Relaxed structures: Ta2B

Films of Ta2B with (001) faces were cut to different thicknesses. Each has the bulk's composition, and bare surfaces. The in-plane lattice was held at the bulk's, and all atoms relaxed.

The (001) surface of Ta2B (Pbcn), 5.6 Å film, relaxed in PBEsol (Quantum ESPRESSO):
12
Lattice="5.1008 0 0 0 6.0829 0 0 0 17.8372" pbc="T T F"
B 2.716 0.799 7.214
B 4.935 3.84 7.214
Ta 1.829 2.906 7.266
Ta 0.722 5.948 7.266
Ta 4.319 1.954 8.297
Ta 3.332 4.996 8.297
Ta 1.768 1.087 9.54
Ta 0.782 4.129 9.54
Ta 4.379 0.135 10.571
B 0.165 2.243 10.623
Ta 3.272 3.177 10.571
B 2.385 5.284 10.623

The (001) surface of Ta2B (Pbcn), 8.4 Å film, relaxed in PBEsol (Quantum ESPRESSO):
18
Lattice="5.1008 0 0 0 6.0829 0 0 0 20.652" pbc="T T F"
Ta 0.841 1.893 6.998
Ta 1.71 4.934 6.998
B 2.755 0.85 7.296
B 4.897 3.891 7.296
Ta 3.611 2.528 8.537
Ta 4.04 5.569 8.537
Ta 1.307 0.809 9.343
Ta 1.243 3.85 9.343
B 0 2.281 10.326
B 2.55 5.323 10.326
Ta 3.793 0.809 11.309
Ta 3.858 3.85 11.309
Ta 1.49 2.528 12.115
Ta 1.06 5.569 12.115
B 2.346 0.85 13.356
B 0.204 3.891 13.356
Ta 4.26 1.893 13.654
Ta 3.391 4.934 13.654

The (001) surface of Ta2B (Pbcn), 11.3 Å film, relaxed in PBEsol (Quantum ESPRESSO):
24
Lattice="5.1008 0 0 0 6.0829 0 0 0 23.4668" pbc="T T F"
Ta 1.831 2.919 7.102
Ta 0.72 5.961 7.102
B 2.716 0.808 7.28
B 4.936 3.849 7.28
Ta 4.284 1.996 8.374
Ta 3.367 5.038 8.374
Ta 1.661 1.044 9.487
Ta 0.89 4.085 9.487
B 0.123 2.211 10.438
B 2.427 5.252 10.438
Ta 3.947 0.555 11.191
Ta 3.704 3.596 11.191
Ta 1.396 2.487 12.276
Ta 1.154 5.528 12.276
B 2.674 0.831 13.029
B 4.978 3.872 13.029
Ta 4.211 1.998 13.98
Ta 3.44 5.039 13.98
Ta 1.734 1.045 15.093
Ta 0.817 4.087 15.093
B 0.165 2.234 16.186
B 2.385 5.275 16.186
Ta 4.381 0.122 16.364
Ta 3.27 3.164 16.364
